Relaxed structures: Al5SiS4

Hydrostatic pressure was applied to Al5SiS4. The atoms and the lattice relaxed at each pressure.

Al5SiS4 (I4/m), relaxed in LDA (SIESTA):
{"group": "I4/m", "cell": {"a": 8.081, "c": 5.08}, "sites": [["Al", "2a", 0, 0, 0], ["Al", "8h", 0.0942, 0.7049, 0.5], ["S", "8h", 0.0921, 0.6926, 0], ["Si", "2b", 0, 0, 0.5]]}

Al5SiS4 (I4/m), at 4 GPa, relaxed in PBEsol (our DFT code):
{"group": "I4/m", "cell": {"a": 7.993, "c": 5.03}, "sites": [["Al", "2a", 0, 0, 0], ["Al", "8h", 0.0975, 0.705, 0.5], ["S", "8h", 0.0934, 0.6926, 0], ["Si", "2b", 0, 0, 0.5]]}

Al5SiS4 (I4/m), at 4 GPa, relaxed in LDA (SIESTA):
{"group": "I4/m", "cell": {"a": 7.962, "c": 5.009}, "sites": [["Al", "2a", 0, 0, 0], ["Al", "8h", 0.0973, 0.7055, 0.5], ["S", "8h", 0.0939, 0.693, 0], ["Si", "2b", 0, 0, 0.5]]}

Al5SiS4 (I4/m), at 8 GPa, relaxed in PBEsol (our DFT code):
{"group": "I4/m", "cell": {"a": 7.894, "c": 4.97}, "sites": [["Al", "2a", 0, 0, 0], ["Al", "8h", 0.0993, 0.7052, 0.5], ["S", "8h", 0.0944, 0.6928, 0], ["Si", "2b", 0, 0, 0.5]]}

Al5SiS4 (I4/m), at 8 GPa, relaxed in LDA (SIESTA):
{"group": "I4/m", "cell": {"a": 7.864, "c": 4.95}, "sites": [["Al", "2a", 0, 0, 0], ["Al", "8h", 0.099, 0.7056, 0.5], ["S", "8h", 0.0948, 0.6932, 0], ["Si", "2b", 0, 0, 0.5]]}

Al5SiS4 (I4/m), at 12 GPa, relaxed in PBEsol (our DFT code):
{"group": "I4/m", "cell": {"a": 7.81, "c": 4.919}, "sites": [["Al", "2a", 0, 0, 0], ["Al", "8h", 0.1005, 0.7052, 0.5], ["S", "8h", 0.095, 0.6929, 0], ["Si", "2b", 0, 0, 0.5]]}

Al5SiS4 (I4/m), at 12 GPa, relaxed in LDA (SIESTA):
{"group": "I4/m", "cell": {"a": 7.78, "c": 4.9}, "sites": [["Al", "2a", 0, 0, 0], ["Al", "8h", 0.1002, 0.7055, 0.5], ["S", "8h", 0.0953, 0.6933, 0], ["Si", "2b", 0, 0, 0.5]]}
